Crystal record: ZrPdPtGe2 (I-4m2)

ZrPdPtGe2 was derived from ZrNi2Si2 (I4/mmm) by replacing Ni by Pt, then replacing 50% of the Pt by Pd in an ordered pattern, then replacing Si by Ge.

Method
The geometry is from r2SCAN (VASP, 500 eV cutoff) under symmetry constraints. Single-point runs followed with TPSS (VASP). Values from PBEsol (VASP) and the machine-learned potential PET-OMAD-S follow a separate relaxation.

Computing times, on virtual CPUs of a shared Intel Xeon server
Method | k-points | One run
r2SCAN (VASP) | 9×9×9 | not given
PBEsol (VASP) | 9×9×9 | not given
TPSS (VASP) | 9×9×9 | not given
PET-OMAD-S | n/a | under 1 s on 1 CPU
PBEsol+DMFT (w2dynamics) | 10×10×10 | 6.2 min on 8 CPUs
One run is the wall time to compute the 5-atom cell from scratch, at fixed geometry with those k-points, plus any analysis of its bands, orbitals and charges, which differs between methods. DMFT's k-points and times are for primitive cells, which can have fewer atoms, and one run covers its bands and all the iterations of its loop.

A machine-learned potential finds that this structure, once disturbed, distorts and gains at least 15 meV per atom. Optical values are for the mean permittivity over polarisations, from direct transitions, broadened by 0.1 eV or more, and lack excitons, local fields and phonons. They have a k-mesh of their own (16×16×16), which can leave them a few per cent off. Free electrons have Gaussian fillings of 0.2 eV here, and an assumed damping of 0.1 eV. In tests on known metals, the reflectance of orange or red light was typically 5 points off, but up to 30 in coloured ones such as copper and gold. In tests on known crystals, the index and extinction at 193 nm were typically 0.1 off, and at times 0.6.

Structure
data_ZrPdPtGe2
_symmetry_space_group_name_H-M 'I-4m2'
_symmetry_Int_Tables_number 119
_cell_length_a 4.062
_cell_length_b 4.062
_cell_length_c 10.39
_cell_angle_alpha 90
_cell_angle_beta 90
_cell_angle_gamma 90
loop_
_atom_site_label
_atom_site_fract_x
_atom_site_fract_y
_atom_site_fract_z
Ge1 0 0 0.3863
Pt1 0.5 0 0.25
Pd1 0 0.5 0.25
Zr1 0 0 0

Properties
Property | r2SCAN | PBEsol | PET-OMAD-S | TPSS
Formation energy (eV/atom) | −0.593 | −0.605 | −0.623 | n/a
Volume per atom (Å³) | 17.15 | 16.83 | 16.66 | n/a
Reflectance at 589 nm (%) | 50.9 | 51.7 | n/a | 51.1
Refractive index at 589 nm | 2.98 | 3.11 | n/a | 3.01
Extinction coefficient at 193 nm | 2.02 | 2.11 | n/a | 2.19
Bulk modulus (GPa) | n/a | n/a | 156 | n/a

It has no band gap in r2SCAN, and the states at the Fermi level are mainly Zr d, Pd d and Pt d. Dynamical mean-field theory (PBEsol+DMFT in w2dynamics; U = 5.1 eV and J = 0.7 eV on Pd d) describes the paramagnet at 600 K. Such results depend on U and J. The paramagnet is a Fermi liquid. It has a mass enhancement of 1.0 and no large unscreened d moment.

Stability
At 0 K, PET-OMAD-S finds it unstable, with imaginary vibration in a supercell of 40 atoms (down to 28i cm⁻¹).